Tetragonal Pd4SiP from first principles

The starting structure is a calculated one from the Alexandria database (agm003738731).

We optimised the atoms and lattice with plane-wave r2SCAN in VASP, keeping the symmetry. For comparison we relaxed it with PBEsol (VASP) and the machine-learned potential PET-MAD-S 1.6.

Computing times, on virtual CPUs of a shared Intel Xeon server
Method | k-points | One run
r2SCAN (VASP) | 8×8×8 | 3.3 min on 4 CPUs
PBEsol (VASP) | 8×8×8 | 2.7 min on 2 CPUs
MS-PBEl (VASP) | 8×8×8 | 4.5 min on 4 CPUs
PET-MAD-S 1.6 | n/a | under 1 s on 1 CPU
One run is the wall time to compute the 12-atom cell from scratch, at fixed geometry with those k-points, plus any analysis of its bands, orbitals and charges, which differs between methods.

The formation energy's elemental references include orthorhombic P. The density of states is a broadened average over interpolated bands, and can be 20% or more from the value at the Fermi level itself.

The crystal is tetragonal (I41/amd). Its primitive cell in fractional coordinates:
a, b, c = 6.975, 6.975, 6.975 Å; α, β, γ = 131.85°, 131.85°, 70.46°
Si 0.25 0.75 0.5
Si 0.5 0.5 0
P 0 0 0
P 0.75 0.25 0.5
Pd 0.375 0.8758 0.0008
Pd 0.375 0.3742 0.4992
Pd 0.6258 0.125 0.0008
Pd 0.1242 0.125 0.4992
Pd 0.875 0.3742 0.9992
Pd 0.875 0.8758 0.5008
Pd 0.1242 0.625 0.9992
Pd 0.6258 0.625 0.5008

Property | r2SCAN | PBEsol | PET-MAD-S 1.6
Formation energy (eV/atom) | −0.535 | −0.568 | −0.544
Volume per atom (Å³) | 15.37 | 15.05 | 15.29
Bulk modulus (GPa) | n/a | n/a | 139
Density of states within 0.4 eV of E_F (states/eV per atom) | 0.55 | 0.57 | n/a
Highest phonon at Γ (cm⁻¹) | n/a | 348 | 335

It has no band gap in r2SCAN, and the states at the Fermi level are mainly Pd d.

At 0 K, PBEsol finds no imaginary vibration at the zone centre.